Relaxed structures: MgV2O6

Hydrostatic pressure was applied to MgV2O6. The atoms and the lattice relaxed at each pressure.

MgV2O6 (C2/m), relaxed in PBE (VASP):
{"group": "C2/m", "cell": {"a": 10.111, "b": 3.47, "c": 7.093, "beta": 96.32}, "sites": [["Mg", "2c", 0, 0, 0.5], ["O", "4i", 0.1058, 0.5, 0.6347], ["O", "4i", 0.1263, 0, 0.2941], ["O", "4i", 0.2136, 0, 0.8964], ["V", "4i", 0.2355, 0.5, 0.8079]]}

MgV2O6 (C2/m), at 2.5 GPa, relaxed in PBE (VASP):
{"group": "C2/m", "cell": {"a": 9.693, "b": 3.387, "c": 7.129, "beta": 96.4}, "sites": [["Mg", "2c", 0, 0, 0.5], ["O", "4i", 0.1073, 0, 0.2711], ["O", "4i", 0.1195, 0.5, 0.615], ["O", "4i", 0.2047, 0, 0.8944], ["V", "4i", 0.2397, 0.5, 0.8066]]}

MgV2O6 (C2/m), at 10 GPa, relaxed in PBE (VASP):
{"group": "C2/m", "cell": {"a": 9.131, "b": 3.271, "c": 7.031, "beta": 95.84}, "sites": [["Mg", "2c", 0, 0, 0.5], ["O", "4i", 0.0885, 0, 0.2517], ["O", "4i", 0.133, 0.5, 0.5944], ["O", "4i", 0.1936, 0, 0.8923], ["V", "4i", 0.242, 0.5, 0.8034]]}
